Relaxed structures: SnCl3

In SnCl3, every Sn atom was replaced by Ti or Hf. Each began in the structure of SnCl3, and the atoms and the lattice relaxed within its symmetry.

SnCl3 (P-31m), unstable to distortion according to a learned potential, relaxed in rev-vdW-DF2 (VASP):
{"group": "P-31m", "cell": {"a": 6.561, "c": 5.847}, "sites": [["Cl", "6k", 0, 0.3351, 0.2584], ["Sn", "2c", "1/3", "2/3", 0]]}

TiCl3 (P-31m), spin-polarized, relaxed in rev-vdW-DF2 (VASP):
{"group": "P-31m", "cell": {"a": 5.949, "c": 5.829}, "sites": [["Cl", "6k", 0, 0.3402, 0.2407], ["Ti", "2c", "1/3", "2/3", 0]]}

HfCl3 (P-31m), unstable to distortion according to a learned potential, relaxed in rev-vdW-DF2 (VASP):
{"group": "P-31m", "cell": {"a": 5.995, "c": 5.985}, "sites": [["Cl", "6k", 0, 0.3272, 0.2494], ["Hf", "2c", "1/3", "2/3", 0]]}
